Cs2AuCuO2 (C2/m)

This crystal was built from Cs2AgCuO2 (C2/m; itself made from CsCuO by substitution) by replacing Ag by Au.

The geometry is from PBEsol (420 eV cutoff) under symmetry constraints. Single-point runs followed with the hybrid HSE06. Values from the machine-learned potential MACE-MPA-0 and r2SCAN follow a separate relaxation.

Computing times, on virtual CPUs of a shared Intel Xeon (Granite Rapids) server
Method | k-points | One run
PBEsol | 7×7×7 | 1.9 min on 1 CPU
r2SCAN | 7×7×7 | 2.3 min on 1 CPU
HSE06 | 4×4×4 | 3.2 min on 2 CPUs
MACE-MPA-0 | n/a | under 1 s on 1 CPU
One run is the wall time to compute the 6-atom cell from scratch, at fixed geometry with those k-points, plus any analysis of its bands, orbitals and charges, which differs between methods.

The HSE06 k-mesh misses a band edge, which was reached by a step of 0.10 eV along the PBEsol bands. In r2SCAN, the conduction edge lies off the points of symmetry and was only roughly located, which at times puts the electron mass 10% or more off.

data_Cs2AuCuO2
_symmetry_space_group_name_H-M 'C2/m'
_symmetry_Int_Tables_number 12
_cell_length_a 10.616
_cell_length_b 5.825
_cell_length_c 5.328
_cell_angle_alpha 90
_cell_angle_beta 93.31
_cell_angle_gamma 90
loop_
_atom_site_label
_atom_site_fract_x
_atom_site_fract_y
_atom_site_fract_z
O1 0.3704 0 0.2064
Cu1 0 0.5 0
Au1 0 0.5 0.5
Cs1 0.1891 0 0.7509

Cs has 3 O at 2.99 to 3.01 Å.

At 0 K, PBEsol finds no imaginary vibration at the zone centre.

Property | Method and value
Band gap (eV) | PBEsol gives 1.17, HSE06 gives 2.19, r2SCAN gives 1.34
Formation energy (eV/atom) | PBEsol gives −0.909, MACE-MPA-0 gives −1.002, r2SCAN gives −1.004
Volume per atom (Å³) | PBEsol gives 27.41, MACE-MPA-0 gives 29.09, r2SCAN gives 28.15
Bulk modulus (GPa) | PBEsol gives 20, MACE-MPA-0 gives 18
Harmonic-mean electron mass (m_e) | r2SCAN gives 1.018
Harmonic-mean hole mass (m_e) | PBEsol gives 0.54, r2SCAN gives 0.58
Shear modulus (GPa) | PBEsol gives 6, MACE-MPA-0 gives 6
Debye temperature from elasticity (K) | PBEsol gives 116, MACE-MPA-0 gives 113

In PBEsol the gap is indirect; the valence edge is mainly Cu d and Au d.